Relaxed structures: CaCoRuSiGe

In CaCoRuSiGe, every Ru atom was replaced by Fe or Ni. Each began in the structure of CaCoRuSiGe, and the atoms and the lattice relaxed within its symmetry.

CaCoRuSiGe (P4mm), relaxed in r2SCAN (VASP):
{"group": "P4mm", "cell": {"a": 4.046, "c": 20.093}, "sites": [["Ca", "1a", 0, 0, 0.5071], ["Ca", "1a", 0, 0, 0.9937], ["Ca", "1b", 0.5, 0.5, 0.2507], ["Ca", "1b", 0.5, 0.5, 0.7502], ["Co", "2c", 0, 0.5, 0.6301], ["Co", "2c", 0, 0.5, 0.8748], ["Ge", "1a", 0, 0, 0.3131], ["Ge", "1a", 0, 0, 0.8147], ["Ge", "1b", 0.5, 0.5, 0.0578], ["Ge", "1b", 0.5, 0.5, 0.5698], ["Ru", "2c", 0, 0.5, 0.125], ["Ru", "2c", 0, 0.5, 0.3804], ["Si", "1a", 0, 0, 0.1832], ["Si", "1a", 0, 0, 0.6824], ["Si", "1b", 0.5, 0.5, 0.4387], ["Si", "1b", 0.5, 0.5, 0.9271]]}

CaCoRuSiGe (P4mm), relaxed in PBEsol (VASP):
{"group": "P4mm", "cell": {"a": 4.017, "c": 19.997}, "sites": [["Ca", "1a", 0, 0, 0.5074], ["Ca", "1a", 0, 0, 0.9934], ["Ca", "1b", 0.5, 0.5, 0.2506], ["Ca", "1b", 0.5, 0.5, 0.7501], ["Co", "2c", 0, 0.5, 0.6305], ["Co", "2c", 0, 0.5, 0.8744], ["Ge", "1a", 0, 0, 0.3124], ["Ge", "1a", 0, 0, 0.8138], ["Ge", "1b", 0.5, 0.5, 0.0562], ["Ge", "1b", 0.5, 0.5, 0.57], ["Ru", "2c", 0, 0.5, 0.1247], ["Ru", "2c", 0, 0.5, 0.3808], ["Si", "1a", 0, 0, 0.1842], ["Si", "1a", 0, 0, 0.6832], ["Si", "1b", 0.5, 0.5, 0.4406], ["Si", "1b", 0.5, 0.5, 0.927]]}

CaCoRuSiGe (P4mm), relaxed in vdW-DF2 (VASP):
{"group": "P4mm", "cell": {"a": 4.182, "c": 20.517}, "sites": [["Ca", "1a", 0, 0, 0.5055], ["Ca", "1a", 0, 0, 0.9943], ["Ca", "1b", 0.5, 0.5, 0.2503], ["Ca", "1b", 0.5, 0.5, 0.7497], ["Co", "2c", 0, 0.5, 0.6302], ["Co", "2c", 0, 0.5, 0.8759], ["Ge", "1a", 0, 0, 0.3133], ["Ge", "1a", 0, 0, 0.8147], ["Ge", "1b", 0.5, 0.5, 0.0587], ["Ge", "1b", 0.5, 0.5, 0.5693], ["Ru", "2c", 0, 0.5, 0.126], ["Ru", "2c", 0, 0.5, 0.3807], ["Si", "1a", 0, 0, 0.1826], ["Si", "1a", 0, 0, 0.6812], ["Si", "1b", 0.5, 0.5, 0.4373], ["Si", "1b", 0.5, 0.5, 0.9267]]}

CaFeCoSiGe (P4mm), spin-polarized, relaxed in PBEsol (VASP):
{"group": "P4mm", "cell": {"a": 3.884, "c": 20.189}, "sites": [["Ca", "1a", 0, 0, 0.5019], ["Ca", "1a", 0, 0, 0.998], ["Ca", "1b", 0.5, 0.5, 0.25], ["Ca", "1b", 0.5, 0.5, 0.7499], ["Co", "2c", 0, 0.5, 0.6286], ["Co", "2c", 0, 0.5, 0.8766], ["Fe", "2c", 0, 0.5, 0.1262], ["Fe", "2c", 0, 0.5, 0.3785], ["Ge", "1a", 0, 0, 0.3138], ["Ge", "1a", 0, 0, 0.8141], ["Ge", "1b", 0.5, 0.5, 0.0617], ["Ge", "1b", 0.5, 0.5, 0.5658], ["Si", "1a", 0, 0, 0.1837], ["Si", "1a", 0, 0, 0.6832], ["Si", "1b", 0.5, 0.5, 0.4358], ["Si", "1b", 0.5, 0.5, 0.9316]]}

CaFeCoSiGe (P4mm), spin-polarized, relaxed in vdW-DF2 (VASP):
{"group": "P4mm", "cell": {"a": 4.027, "c": 20.888}, "sites": [["Ca", "1a", 0, 0, 0.5001], ["Ca", "1a", 0, 0, 0.9986], ["Ca", "1b", 0.5, 0.5, 0.2494], ["Ca", "1b", 0.5, 0.5, 0.7494], ["Co", "2c", 0, 0.5, 0.6288], ["Co", "2c", 0, 0.5, 0.878], ["Fe", "2c", 0, 0.5, 0.1271], ["Fe", "2c", 0, 0.5, 0.3786], ["Ge", "1a", 0, 0, 0.3149], ["Ge", "1a", 0, 0, 0.8155], ["Ge", "1b", 0.5, 0.5, 0.0638], ["Ge", "1b", 0.5, 0.5, 0.5659], ["Si", "1a", 0, 0, 0.1815], ["Si", "1a", 0, 0, 0.6816], ["Si", "1b", 0.5, 0.5, 0.4326], ["Si", "1b", 0.5, 0.5, 0.9312]]}

CaCoNiSiGe (P4mm), relaxed in PBEsol (VASP):
{"group": "P4mm", "cell": {"a": 3.927, "c": 19.784}, "sites": [["Ca", "1a", 0, 0, 0.5004], ["Ca", "1a", 0, 0, 0.9996], ["Ca", "1b", 0.5, 0.5, 0.25], ["Ca", "1b", 0.5, 0.5, 0.75], ["Co", "2c", 0, 0.5, 0.6275], ["Co", "2c", 0, 0.5, 0.8776], ["Ge", "1a", 0, 0, 0.3131], ["Ge", "1a", 0, 0, 0.8146], ["Ge", "1b", 0.5, 0.5, 0.0636], ["Ge", "1b", 0.5, 0.5, 0.5642], ["Ni", "2c", 0, 0.5, 0.1277], ["Ni", "2c", 0, 0.5, 0.3775], ["Si", "1a", 0, 0, 0.1843], ["Si", "1a", 0, 0, 0.6825], ["Si", "1b", 0.5, 0.5, 0.4338], ["Si", "1b", 0.5, 0.5, 0.9329]]}

CaCoNiSiGe (P4mm), relaxed in vdW-DF2 (VASP):
{"group": "P4mm", "cell": {"a": 4.08, "c": 20.442}, "sites": [["Ca", "1a", 0, 0, 0.4998], ["Ca", "1a", 0, 0, 0.9991], ["Ca", "1b", 0.5, 0.5, 0.2497], ["Ca", "1b", 0.5, 0.5, 0.7493], ["Co", "2c", 0, 0.5, 0.6279], ["Co", "2c", 0, 0.5, 0.8782], ["Ge", "1a", 0, 0, 0.3137], ["Ge", "1a", 0, 0, 0.815], ["Ge", "1b", 0.5, 0.5, 0.0644], ["Ge", "1b", 0.5, 0.5, 0.5645], ["Ni", "2c", 0, 0.5, 0.1286], ["Ni", "2c", 0, 0.5, 0.3783], ["Si", "1a", 0, 0, 0.1829], ["Si", "1a", 0, 0, 0.6811], ["Si", "1b", 0.5, 0.5, 0.4323], ["Si", "1b", 0.5, 0.5, 0.9315]]}
